Relaxed structures: MoWN2

A uniaxial stress strained MoWN2 along [0001]. Positive strain is tensile. The atoms and the rest of the lattice relaxed, so that the only stress is the imposed one.

MoWN2 (P-3m1), -1.2% uniaxial strain along [0001], relaxed in PBE (VASP):
{"group": "P-3m1", "cell": {"a": 2.869, "c": 5.677}, "sites": [["Mo", "1a", 0, 0, 0], ["N", "2d", "1/3", "2/3", 0.2516], ["W", "1b", 0, 0, 0.5]]}

MoWN2 (P-3m1), -2.4% uniaxial strain along [0001], relaxed in PBE (VASP):
{"group": "P-3m1", "cell": {"a": 2.88, "c": 5.608}, "sites": [["Mo", "1a", 0, 0, 0], ["N", "2d", "1/3", "2/3", 0.2516], ["W", "1b", 0, 0, 0.5]]}

MoWN2 (P-3m1), -3.6% uniaxial strain along [0001], relaxed in PBE (VASP):
{"group": "P-3m1", "cell": {"a": 2.89, "c": 5.539}, "sites": [["Mo", "1a", 0, 0, 0], ["N", "2d", "1/3", "2/3", 0.2516], ["W", "1b", 0, 0, 0.5]]}

MoWN2 (P-3m1), -3.6% uniaxial strain along [0001], other dimensions held, relaxed in PBE (VASP):
{"group": "P-3m1", "cell": {"a": 2.859, "c": 5.539}, "sites": [["Mo", "1a", 0, 0, 0], ["N", "2d", "1/3", "2/3", 0.2512], ["W", "1b", 0, 0, 0.5]]}
